Computed properties of Zr3Ta3In2 (I4mm)

This crystal was derived from Ta3In (P4/mmm) by replacing 50% of the Ta by Nb in an ordered pattern, then replacing Nb by Zr.

The geometry is from r2SCAN (500 eV cutoff) under symmetry constraints. Values from the hybrid HSE06 and PBEsol follow a separate relaxation.

Computing times, on virtual CPUs of a shared AMD EPYC server
Method | k-points | One run
r2SCAN | 8×8×8 | 85 s on 1 CPU
PBEsol | 8×8×8 | 69 s on 1 CPU
r2SCAN+SOC | 8×8×8 | 90 s on 2 CPUs
HSE06 | 7×7×7 | 49 s on 8 CPUs
One run is the wall time to compute the 8-atom cell from scratch, at fixed geometry with those k-points, plus any analysis of its bands, orbitals and charges, which differs between methods.

HSE06 tends to make a metal's bands too wide and its moments too large, so a GGA is often nearer to measurement. The density of states is a broadened average over interpolated bands, and can be 20% or more from the value at the Fermi level itself.

The crystal is tetragonal (I4mm). Its primitive cell in JSON:
{"lattice_angstrom": [[-3.5124, 3.5124, 0.0], [-3.5124, -3.5124, 0.0], [3.5124, 0.0, 6.6801]], "species": ["In", "In", "Ta", "Ta", "Ta", "Zr", "Zr", "Zr"], "fractional": [[0.2541, 0.2541, 0.5081], [0.7541, 0.7541, 0.5081], [0.9942, 0.9942, 0.9883], [0.4942, 0.4942, 0.9883], [0.8868, 0.3868, 0.7737], [0.1137, 0.6137, 0.2274], [0.6213, 0.1213, 0.2427], [0.3817, 0.8817, 0.7634]]}

Property | Method and value
Formation energy (eV/atom) | r2SCAN gives −0.140, HSE06 gives −0.147, PBEsol gives −0.123
Volume per atom (Å³) | r2SCAN gives 20.60, HSE06 gives 20.62, PBEsol gives 19.99
Bulk modulus (GPa) | r2SCAN gives 125, PBEsol gives 129
Density of states at E_F (states/eV per atom) | r2SCAN gives 0.74, HSE06 gives 0.60, PBEsol gives 0.78
Shear modulus (GPa) | r2SCAN gives 55, PBEsol gives 54

It has no band gap in r2SCAN, and the states at the Fermi level are mainly Ta d and Zr d. It has none in HSE06 either.

At 0 K, PBEsol finds no imaginary vibration at the zone centre.